Relaxed structures: CsTiBr3

Biaxial strain was applied to CsTiBr3 in the (0001) plane. Positive strain is tensile. The atoms and the rest of the lattice relaxed, so that the only stress is the imposed one.

CsTiBr3 (P63/mmc), +1% biaxial strain in the (0001) plane, spin-polarized, relaxed in PBEsol (VASP):
{"group": "P6_3/mmc", "cell": {"a": 7.768, "c": 5.82}, "sites": [["Br", "6h", 0.1634, 0.3267, 0.25], ["Cs", "2d", "1/3", "2/3", 0.75], ["Ti", "2a", 0, 0, 0]]}

CsTiBr3 (P63/mmc), +2% biaxial strain in the (0001) plane, spin-polarized, relaxed in PBEsol (VASP):
{"group": "P6_3/mmc", "cell": {"a": 7.845, "c": 5.796}, "sites": [["Br", "6h", 0.1623, 0.3245, 0.25], ["Cs", "2d", "1/3", "2/3", 0.75], ["Ti", "2a", 0, 0, 0]]}

CsTiBr3 (P63/mmc), +3% biaxial strain in the (0001) plane, spin-polarized, relaxed in PBEsol (VASP):
{"group": "P6_3/mmc", "cell": {"a": 7.922, "c": 5.773}, "sites": [["Br", "6h", 0.1611, 0.3223, 0.25], ["Cs", "2d", "1/3", "2/3", 0.75], ["Ti", "2a", 0, 0, 0]]}

CsTiBr3 (P63/mmc), +3% biaxial strain in the (0001) plane, other dimensions held, spin-polarized, relaxed in PBEsol (VASP):
{"group": "P6_3/mmc", "cell": {"a": 7.922, "c": 5.847}, "sites": [["Br", "6h", 0.1605, 0.321, 0.25], ["Cs", "2d", "1/3", "2/3", 0.75], ["Ti", "2a", 0, 0, 0]]}
